Computed properties of Rb2LiAs (Cmcm)

The starting structure is a calculated one, made by putting other elements into a structure from the Materials Project or the Crystallography Open Database and relaxing it with the learned potential PET-OMat.

We optimised the atoms and lattice with plane-wave PBEsol in GPAW, keeping the symmetry. We then ran the hybrid HSE06 (VASP) and r2SCAN (VASP) on the result. For comparison we relaxed it with the machine-learned potential PET-MAD-S 1.6+D3(BJ).

Computing times, on virtual CPUs of a shared Intel Xeon server
Method | k-points | One run
PBEsol (GPAW) | 4×4×5 | 38 s on 2 CPUs
r2SCAN (VASP) | 4×4×5 | not given
OFR2 (VASP) | 4×4×5 | not given
rMS-RPBEl (VASP) | 4×4×5 | not given
HSE06 (VASP) | 3×3×3 | not given
PET-MAD-S 1.6+D3(BJ) | n/a | under 1 s on 1 CPU
One run is the wall time to compute the 8-atom cell from scratch, at fixed geometry with those k-points, plus any analysis of its bands, orbitals and charges, which differs between methods.

The crystal is orthorhombic (Cmcm). Its primitive cell in fractional coordinates:
a, b, c = 6.656, 6.656, 6.138 Å; α, β, γ = 90°, 90°, 75.98°
Li 0 0 0
Li 0 0 0.5
As 0.2403 0.7597 0.25
As 0.7597 0.2403 0.75
Rb 0.8032 0.5324 0.25
Rb 0.1968 0.4676 0.75
Rb 0.5324 0.8032 0.75
Rb 0.4676 0.1968 0.25

At 0 K, PBEsol finds no imaginary vibration at the zone centre.

Property | Method and value
Band gap (eV) | PBEsol gives 0.63, HSE06 gives 1.31, r2SCAN gives 1.13
Formation energy (eV/atom) | PBEsol gives −0.417, PET-MAD-S 1.6+D3(BJ) gives −0.568
Volume per atom (Å³) | PBEsol gives 32.98, PET-MAD-S 1.6+D3(BJ) gives 32.87
Bulk modulus (GPa) | PBEsol gives 16, PET-MAD-S 1.6+D3(BJ) gives 17
Harmonic-mean electron mass (m_e) | PBEsol gives 0.147, r2SCAN gives 0.197
Shear modulus (GPa) | PBEsol gives 8, PET-MAD-S 1.6+D3(BJ) gives 6
Debye temperature from elasticity (K) | PBEsol gives 160, PET-MAD-S 1.6+D3(BJ) gives 146

In PBEsol the gap is indirect; the valence edge is mainly As p; the conduction edge is mainly Rb s and As s.